Relaxed structures: Ga6P2As3Sb

In Ga6P2As3Sb, a fraction x of the P atoms was replaced by N. Every composition used one cell of 12 atoms with 2 of these sites, and the atoms and the lattice relaxed.

Ga6P2As3Sb (Pmm2), relaxed in r2SCAN (our DFT code):
{"group": "Pmm2", "cell": {"a": 4.01, "b": 12.049, "c": 5.659}, "sites": [["As", "1c", 0.5, 0, 0.2525], ["As", "2h", 0.5, 0.3238, 0.2493], ["Ga", "1a", 0, 0, 0.998], ["Ga", "1d", 0.5, 0.5, 0.4656], ["Ga", "2g", 0, 0.3164, 0.0008], ["Ga", "2h", 0.5, 0.1629, 0.5159], ["P", "2g", 0, 0.1595, 0.7509], ["Sb", "1b", 0, 0.5, 0.7503]]}

Ga6P2As3Sb (Pmm2), relaxed in PBEsol (our DFT code):
{"group": "Pmm2", "cell": {"a": 4.001, "b": 12.024, "c": 5.646}, "sites": [["As", "1c", 0.5, 0, 0.2524], ["As", "2h", 0.5, 0.3237, 0.2493], ["Ga", "1a", 0, 0, 0.998], ["Ga", "1d", 0.5, 0.5, 0.4652], ["Ga", "2g", 0, 0.3161, 0.0005], ["Ga", "2h", 0.5, 0.1628, 0.5164], ["P", "2g", 0, 0.1593, 0.7506], ["Sb", "1b", 0, 0.5, 0.7509]]}

Ga6P2As3Sb (Pmm2), relaxed in AM05 (SIESTA):
{"group": "Pmm2", "cell": {"a": 4.03, "b": 12.104, "c": 5.684}, "sites": [["As", "1c", 0.5, 0, 0.2523], ["As", "2h", 0.5, 0.3238, 0.2492], ["Ga", "1a", 0, 0, 0.9979], ["Ga", "1d", 0.5, 0.5, 0.4664], ["Ga", "2g", 0, 0.3163, 0.0004], ["Ga", "2h", 0.5, 0.1628, 0.5161], ["P", "2g", 0, 0.1594, 0.7506], ["Sb", "1b", 0, 0.5, 0.751]]}

Ga6PNAs3Sb (Pm), relaxed in PBEsol (our DFT code):
{"group": "Pm", "cell": {"a": 5.449, "b": 3.881, "c": 11.803, "beta": 90.0}, "sites": [["As", "1b", 0.2448, 0.5, 0.6766], ["As", "1b", 0.2549, 0.5, 0.0143], ["As", "1b", 0.2566, 0.5, 0.3098], ["Ga", "1a", 0.9811, 0, 0.024], ["Ga", "1a", 0.9843, 0, 0.6859], ["Ga", "1a", 0.9851, 0, 0.2897], ["Ga", "1b", 0.4454, 0.5, 0.4948], ["Ga", "1b", 0.5028, 0.5, 0.8435], ["Ga", "1b", 0.5796, 0.5, 0.1618], ["N", "1a", 0.7634, 0, 0.1584], ["P", "1a", 0.7471, 0, 0.852], ["Sb", "1a", 0.755, 0, 0.4892]]}

Ga6PNAs3Sb (Pm), relaxed in AM05 (SIESTA):
{"group": "Pm", "cell": {"a": 5.489, "b": 3.92, "c": 11.872, "beta": 90.01}, "sites": [["As", "1b", 0.7448, 0.5, 0.3107], ["As", "1b", 0.7456, 0.5, 0.0135], ["As", "1b", 0.7553, 0.5, 0.6765], ["Ga", "1a", 0.0145, 0, 0.6855], ["Ga", "1a", 0.0149, 0, 0.2904], ["Ga", "1a", 0.0185, 0, 0.0237], ["Ga", "1b", 0.4237, 0.5, 0.162], ["Ga", "1b", 0.4961, 0.5, 0.843], ["Ga", "1b", 0.5516, 0.5, 0.4951], ["N", "1a", 0.2365, 0, 0.1585], ["P", "1a", 0.2528, 0, 0.8515], ["Sb", "1a", 0.2457, 0, 0.4895]]}

Ga6N2As3Sb (Pmm2), relaxed in PBEsol (our DFT code):
{"group": "Pmm2", "cell": {"a": 3.731, "b": 11.522, "c": 5.284}, "sites": [["As", "1c", 0.5, 0, 0.2517], ["As", "2h", 0.5, 0.3083, 0.2547], ["Ga", "1a", 0, 0, 0.9604], ["Ga", "1d", 0.5, 0.5, 0.4256], ["Ga", "2g", 0, 0.2831, 0.9717], ["Ga", "2h", 0.5, 0.1536, 0.5678], ["N", "2g", 0, 0.1453, 0.7535], ["Sb", "1b", 0, 0.5, 0.7669]]}

Ga6N2As3Sb (Pmm2), relaxed in AM05 (SIESTA):
{"group": "Pmm2", "cell": {"a": 3.77, "b": 11.583, "c": 5.327}, "sites": [["As", "1c", 0.5, 0, 0.2512], ["As", "2h", 0.5, 0.3087, 0.2538], ["Ga", "1a", 0, 0, 0.9611], ["Ga", "1d", 0.5, 0.5, 0.4286], ["Ga", "2g", 0, 0.2839, 0.9726], ["Ga", "2h", 0.5, 0.1538, 0.5665], ["N", "2g", 0, 0.1457, 0.7539], ["Sb", "1b", 0, 0.5, 0.7654]]}
